Relaxed structures: RbCd4As3

In RbCd4As3, one As atom in 12 (8-fold site) was replaced by Si, P or Se. All runs used one cell of 32 atoms, in which the atoms and the lattice relaxed.

Si substituting for As (8-fold site) in RbCd4As3 (R-3m), 1 in 12, relaxed in PBEsol:
{"group": "R-3m", "cell": {"a": 8.907, "c": 36.597}, "sites": [["As", "6c", 0, 0, 0.2314], ["As", "9e", 0, 0.5, 0], ["As", "18h", 0, 0.5, 0.7692], ["Cd", "6c", 0, 0, 0.0819], ["Cd", "6c", 0, 0, 0.3036], ["Cd", "18h", 0.0014, 0.5007, 0.0839], ["Cd", "18h", 0.0109, 0.5054, 0.6966], ["Rb", "3b", 0, 0, 0.5], ["Rb", "9d", 0, 0.5, 0.5], ["Si", "3a", 0, 0, 0]]}

P substituting for As (8-fold site) in RbCd4As3 (R-3m), 1 in 12, relaxed in PBEsol:
{"group": "R3m", "cell": {"a": 8.925, "c": 36.562}, "sites": [["As", "3a", 0, 0, 0.23], ["As", "3a", 0, 0, 0.7687], ["As", "9b", 0.0019, 0.5009, 0.7681], ["As", "9b", 0.0023, 0.5012, 0.2303], ["As", "9b", 0.1689, 0.3377, 0.3313], ["Cd", "3a", 0, 0, 0.0812], ["Cd", "3a", 0, 0, 0.3023], ["Cd", "3a", 0, 0, 0.6964], ["Cd", "3a", 0, 0, 0.9081], ["Cd", "9b", 0.0003, 0.5001, 0.0852], ["Cd", "9b", 0.0009, 0.5004, 0.9154], ["Cd", "9b", 0.1714, 0.3427, 0.0293], ["Cd", "9b", 0.1785, 0.3571, 0.6356], ["P", "3a", 0, 0, 0.0026], ["Rb", "3a", 0, 0, 0.4993], ["Rb", "9b", 0.169, 0.338, 0.8322]]}

Se substituting for As (8-fold site) in RbCd4As3 (R-3m), 1 in 12, relaxed in PBEsol:
{"group": "R-3m", "cell": {"a": 8.987, "c": 36.63}, "sites": [["As", "6c", 0, 0, 0.2299], ["As", "9e", 0, 0.5, 0], ["As", "18h", 0.0001, 0.5001, 0.231], ["Cd", "6c", 0, 0, 0.0881], ["Cd", "6c", 0, 0, 0.3023], ["Cd", "18h", 0.0018, 0.5009, 0.9139], ["Cd", "18h", 0.0112, 0.5056, 0.3028], ["Rb", "3b", 0, 0, 0.5], ["Rb", "9d", 0, 0.5, 0.5], ["Se", "3a", 0, 0, 0]]}
